Relaxed structures: WAl12

In WAl12, every Al atom was replaced by Co, Cu, Ga or Ag. Each began in the structure of WAl12, and the atoms and the lattice relaxed within its symmetry.

WAl12 (Im-3), relaxed in PBEsol (VASP):
{"group": "Im-3", "cell": {"a": 7.54}, "sites": [["Al", "24g", 0, 0.3089, 0.1856], ["W", "2a", 0, 0, 0]]}

WAl12 (Im-3), relaxed in TM (VASP):
{"group": "Im-3", "cell": {"a": 7.495}, "sites": [["Al", "24g", 0, 0.31, 0.185], ["W", "2a", 0, 0, 0]]}

WCo12 (Im-3), spin-polarized, relaxed in r2SCAN (GPAW):
{"group": "Im-3", "cell": {"a": 6.707}, "sites": [["Co", "24g", 0, 0.3214, 0.1885], ["W", "2a", 0, 0, 0]]}

WCu12 (Im-3), relaxed in r2SCAN (GPAW):
{"group": "Im-3", "cell": {"a": 6.883}, "sites": [["Cu", "24g", 0, 0.3168, 0.1858], ["W", "2a", 0, 0, 0]]}

WAg12 (Im-3), relaxed in r2SCAN (GPAW):
{"group": "Im-3", "cell": {"a": 7.752}, "sites": [["Ag", "24g", 0, 0.3118, 0.1826], ["W", "2a", 0, 0, 0]]}

WAg12 (Im-3), relaxed in TM (VASP):
{"group": "Im-3", "cell": {"a": 7.672}, "sites": [["Ag", "24g", 0, 0.3127, 0.1826], ["W", "2a", 0, 0, 0]]}

WGa12 (Im-3), held on the lattice of WAl12, relaxed in PBEsol (VASP):
{"group": "Im-3", "cell": {"a": 7.54}, "sites": [["Ga", "24g", 0, 0.3111, 0.1892], ["W", "2a", 0, 0, 0]]}

WGa12 (Im-3), held on the lattice of WAl12, relaxed in r2SCAN (GPAW):
{"group": "Im-3", "cell": {"a": 7.544}, "sites": [["Ga", "24g", 0, 0.3088, 0.1922], ["W", "2a", 0, 0, 0]]}
